Relaxed structures: Co2ZrSi2

One point defect at a time was put into Co2ZrSi2: Si vacancy; Co vacancy. The perfect cell has 25 atoms. Its lattice was held, and the atoms relaxed.

A neutral Si vacancy in Co2ZrSi2 (I4/mmm), 25-atom cell, relaxed in PBEsol (Quantum ESPRESSO):
{"group": "I4", "cell": {"a": 8.278, "c": 9.587}, "sites": [["Co", "4b", 0, 0.5, 0.4501], ["Co", "8c", 0.0949, 0.8108, 0.4591], ["Co", "8c", 0.0957, 0.8017, 0.9447], ["Si", "2a", 0, 0, 0.8027], ["Si", "8c", 0.0988, 0.2957, 0.3251], ["Si", "8c", 0.1042, 0.2989, 0.0755], ["Zr", "2a", 0, 0, 0.1966], ["Zr", "8c", 0.1011, 0.3042, 0.7012]]}
